Relaxed structures: TaSiC2

In TaSiC2, every Ta atom was replaced by Zr or Nb. Each began in the structure of TaSiC2, and the atoms and the lattice relaxed within its symmetry.

ZrSiC2 (P3m1), relaxed in r2SCAN (VASP):
{"group": "P3m1", "cell": {"a": 3.356, "c": 27.443}, "sites": [["C", "1a", 0, 0, 0.2771], ["C", "1a", 0, 0, 0.4777], ["C", "1a", 0, 0, 0.6768], ["C", "1a", 0, 0, 0.8747], ["C", "1b", "1/3", "2/3", 0.0752], ["C", "1b", "1/3", "2/3", 0.3652], ["C", "1b", "1/3", "2/3", 0.7635], ["C", "1c", "2/3", "1/3", 0.1875], ["C", "1c", "2/3", "1/3", 0.5647], ["C", "1c", "2/3", "1/3", 0.9885], ["Si", "1a", 0, 0, 0.207], ["Si", "1b", "1/3", "2/3", 0.0078], ["Si", "1b", "1/3", "2/3", 0.2977], ["Si", "1b", "1/3", "2/3", 0.6963], ["Si", "1c", "2/3", "1/3", 0.4973], ["Zr", "1a", 0, 0, 0.3951], ["Zr", "1a", 0, 0, 0.5942], ["Zr", "1a", 0, 0, 0.7936], ["Zr", "1c", "2/3", "1/3", 0.1047], ["Zr", "1c", "2/3", "1/3", 0.9054]]}

ZrSiC2 (P3m1), relaxed in PBEsol (VASP):
{"group": "P3m1", "cell": {"a": 3.337, "c": 27.37}, "sites": [["C", "1a", 0, 0, 0.2771], ["C", "1a", 0, 0, 0.4779], ["C", "1a", 0, 0, 0.677], ["C", "1a", 0, 0, 0.8749], ["C", "1b", "1/3", "2/3", 0.075], ["C", "1b", "1/3", "2/3", 0.3652], ["C", "1b", "1/3", "2/3", 0.7636], ["C", "1c", "2/3", "1/3", 0.1874], ["C", "1c", "2/3", "1/3", 0.5647], ["C", "1c", "2/3", "1/3", 0.9884], ["Si", "1a", 0, 0, 0.2066], ["Si", "1b", "1/3", "2/3", 0.0072], ["Si", "1b", "1/3", "2/3", 0.2974], ["Si", "1b", "1/3", "2/3", 0.6961], ["Si", "1c", "2/3", "1/3", 0.497], ["Zr", "1a", 0, 0, 0.3954], ["Zr", "1a", 0, 0, 0.5946], ["Zr", "1a", 0, 0, 0.7943], ["Zr", "1c", "2/3", "1/3", 0.1048], ["Zr", "1c", "2/3", "1/3", 0.9054]]}

NbSiC2 (P3m1), relaxed in r2SCAN (VASP):
{"group": "P3m1", "cell": {"a": 3.223, "c": 27.352}, "sites": [["C", "1a", 0, 0, 0.2753], ["C", "1a", 0, 0, 0.4777], ["C", "1a", 0, 0, 0.6765], ["C", "1a", 0, 0, 0.8745], ["C", "1b", "1/3", "2/3", 0.0756], ["C", "1b", "1/3", "2/3", 0.3652], ["C", "1b", "1/3", "2/3", 0.766], ["C", "1c", "2/3", "1/3", 0.1845], ["C", "1c", "2/3", "1/3", 0.5666], ["C", "1c", "2/3", "1/3", 0.9877], ["Nb", "1a", 0, 0, 0.3969], ["Nb", "1a", 0, 0, 0.597], ["Nb", "1a", 0, 0, 0.799], ["Nb", "1c", "2/3", "1/3", 0.1053], ["Nb", "1c", "2/3", "1/3", 0.9059], ["Si", "1a", 0, 0, 0.2044], ["Si", "1b", "1/3", "2/3", 0.0037], ["Si", "1b", "1/3", "2/3", 0.2963], ["Si", "1b", "1/3", "2/3", 0.6965], ["Si", "1c", "2/3", "1/3", 0.4952]]}

NbSiC2 (P3m1), relaxed in PBEsol (VASP):
{"group": "P3m1", "cell": {"a": 3.205, "c": 27.322}, "sites": [["C", "1a", 0, 0, 0.2752], ["C", "1a", 0, 0, 0.4774], ["C", "1a", 0, 0, 0.6764], ["C", "1a", 0, 0, 0.8744], ["C", "1b", "1/3", "2/3", 0.0754], ["C", "1b", "1/3", "2/3", 0.3652], ["C", "1b", "1/3", "2/3", 0.7662], ["C", "1c", "2/3", "1/3", 0.1842], ["C", "1c", "2/3", "1/3", 0.5666], ["C", "1c", "2/3", "1/3", 0.9874], ["Nb", "1a", 0, 0, 0.3973], ["Nb", "1a", 0, 0, 0.5975], ["Nb", "1a", 0, 0, 0.7994], ["Nb", "1c", "2/3", "1/3", 0.1056], ["Nb", "1c", "2/3", "1/3", 0.9064], ["Si", "1a", 0, 0, 0.2042], ["Si", "1b", "1/3", "2/3", 0.0034], ["Si", "1b", "1/3", "2/3", 0.2961], ["Si", "1b", "1/3", "2/3", 0.6965], ["Si", "1c", "2/3", "1/3", 0.4951]]}
